Relaxed structures: Ti3Co4Zn

In Ti3Co4Zn, a fraction x of the Co atoms was replaced by Ni. Every composition used one cell of 16 atoms with 8 of these sites, and the atoms and the lattice relaxed.

Ti3Co4Zn (C2/m), spin-polarized, relaxed in PBEsol:
{"group": "C2/m", "cell": {"a": 7.108, "b": 4.102, "c": 7.127, "beta": 109.46}, "sites": [["Co", "4i", 0.1208, 0, 0.3621], ["Co", "4i", 0.1279, 0.5, 0.8839], ["Ti", "2a", 0, 0, 0], ["Ti", "4i", 0.2445, 0, 0.7336], ["Zn", "2d", 0, 0.5, 0.5]]}

Ti3Co4Zn (C2/m), spin-polarized, relaxed in r2SCAN:
{"group": "C2/m", "cell": {"a": 7.19, "b": 4.15, "c": 7.212, "beta": 109.44}, "sites": [["Co", "4i", 0.1215, 0, 0.3644], ["Co", "4i", 0.1275, 0.5, 0.8827], ["Ti", "2a", 0, 0, 0], ["Ti", "4i", 0.2446, 0, 0.7338], ["Zn", "2d", 0, 0.5, 0.5]]}

Ti3Co2Ni2Zn (Cm), spin-polarized, relaxed in PBEsol:
{"group": "Cm", "cell": {"a": 7.152, "b": 4.122, "c": 7.178, "beta": 109.56}, "sites": [["Co", "2a", 0.371, 0, 0.1118], ["Co", "2a", 0.3807, 0.5, 0.6427], ["Ni", "2a", 0.1214, 0, 0.3636], ["Ni", "2a", 0.1285, 0.5, 0.8863], ["Ti", "2a", 0.2442, 0, 0.7335], ["Ti", "2a", 0.2555, 0.5, 0.2661], ["Ti", "2a", 0.4985, 0.5, 0.9955], ["Zn", "2a", 0.0001, 0.5, 0.5004]]}

Ti3Co2Ni2Zn (Cm), spin-polarized, relaxed in r2SCAN (doubtful):
{"group": "Cm", "cell": {"a": 7.234, "b": 4.176, "c": 7.258, "beta": 109.41}, "sites": [["Co", "2a", 0.3718, 0, 0.1163], ["Co", "2a", 0.3791, 0.5, 0.6377], ["Ni", "2a", 0.1225, 0, 0.3658], ["Ni", "2a", 0.1268, 0.5, 0.8812], ["Ti", "2a", 0.2446, 0, 0.7342], ["Ti", "2a", 0.2557, 0.5, 0.2664], ["Ti", "2a", 0.4995, 0.5, 0.9989], ["Zn", "2a", 0.5, 0, 0.4995]]}

Ti3CoNi3Zn (Cm), relaxed in PBEsol:
{"group": "Cm", "cell": {"a": 7.151, "b": 4.128, "c": 7.225, "beta": 109.22}, "sites": [["Co", "2a", 0.1308, 0.5, 0.8917], ["Ni", "2a", 0.1197, 0, 0.3609], ["Ni", "2a", 0.369, 0, 0.1076], ["Ni", "2a", 0.3806, 0.5, 0.6403], ["Ti", "2a", 0.2454, 0, 0.7356], ["Ti", "2a", 0.2546, 0.5, 0.2645], ["Ti", "2a", 0.4998, 0.5, 0.9995], ["Zn", "2a", 0.5, 0, 0.5]]}

Ti3Ni4Zn (C2/m), relaxed in PBEsol:
{"group": "C2/m", "cell": {"a": 7.188, "b": 4.153, "c": 7.227, "beta": 109.37}, "sites": [["Ni", "4i", 0.1214, 0, 0.3614], ["Ni", "4i", 0.1323, 0.5, 0.8971], ["Ti", "2a", 0, 0, 0], ["Ti", "4i", 0.2437, 0, 0.7323], ["Zn", "2d", 0, 0.5, 0.5]]}

Ti3Ni4Zn (C2/m), relaxed in r2SCAN:
{"group": "C2/m", "cell": {"a": 7.223, "b": 4.172, "c": 7.265, "beta": 109.37}, "sites": [["Ni", "4i", 0.1215, 0, 0.361], ["Ni", "4i", 0.1321, 0.5, 0.8967], ["Ti", "2a", 0, 0, 0], ["Ti", "4i", 0.2436, 0, 0.7323], ["Zn", "2d", 0, 0.5, 0.5]]}
